Relaxed structures: YSc2In2N5

The Y and In atoms of YSc2In2N5 were arranged in different patterns on the sites that they share. All patterns used one cell of 20 atoms with 6 of these sites, and the atoms and the lattice relaxed.

YSc2In2N5 (Immm), relaxed in r2SCAN (VASP):
{"group": "Immm", "cell": {"a": 3.287, "b": 4.682, "c": 16.406}, "sites": [["In", "4i", 0, 0, 0.3959], ["N", "2d", 0, 0.5, 0], ["N", "4j", 0, 0.5, 0.205], ["N", "4j", 0, 0.5, 0.3937], ["Sc", "4i", 0, 0, 0.2022], ["Y", "2a", 0, 0, 0]]}

YSc2In2N5 (C2/c), relaxed in PBEsol (VASP):
{"group": "C2/c", "cell": {"a": 5.637, "b": 16.477, "c": 5.636, "beta": 108.7}, "sites": [["In", "4e", 0, 0.1443, 0.25], ["In", "4e", 0, 0.25, 0.75], ["N", "4d", 0.25, 0.25, 0.5], ["N", "8f", 0.247, 0.1459, 0.0039], ["N", "8f", 0.2482, 0.4578, 0.4956], ["Sc", "4e", 0, 0.0474, 0.75], ["Sc", "4e", 0, 0.4524, 0.75], ["Y", "4e", 0, 0.3491, 0.25]]}

YSc2In2N5 (C2/m), relaxed in r2SCAN (VASP):
{"group": "C2/m", "cell": {"a": 5.684, "b": 16.537, "c": 5.681, "beta": 109.36}, "sites": [["In", "2b", 0, 0.5, 0], ["In", "2c", 0, 0, 0.5], ["In", "4h", 0, 0.3975, 0.5], ["N", "4i", 0.2441, 0.5, 0.7435], ["N", "8j", 0.2464, 0.207, 0.2486], ["N", "8j", 0.2469, 0.3964, 0.252], ["Sc", "4g", 0, 0.2987, 0], ["Sc", "4h", 0, 0.2029, 0.5], ["Y", "4g", 0, 0.1015, 0]]}

YSc2In2N5 (C2/m), relaxed in PBEsol (VASP):
{"group": "C2/m", "cell": {"a": 5.648, "b": 16.451, "c": 5.646, "beta": 109.39}, "sites": [["In", "2b", 0, 0.5, 0], ["In", "2c", 0, 0, 0.5], ["In", "4h", 0, 0.3968, 0.5], ["N", "4i", 0.2442, 0.5, 0.7437], ["N", "8j", 0.245, 0.2075, 0.2481], ["N", "8j", 0.2477, 0.3958, 0.2512], ["Sc", "4g", 0, 0.2984, 0], ["Sc", "4h", 0, 0.2029, 0.5], ["Y", "4g", 0, 0.1015, 0]]}
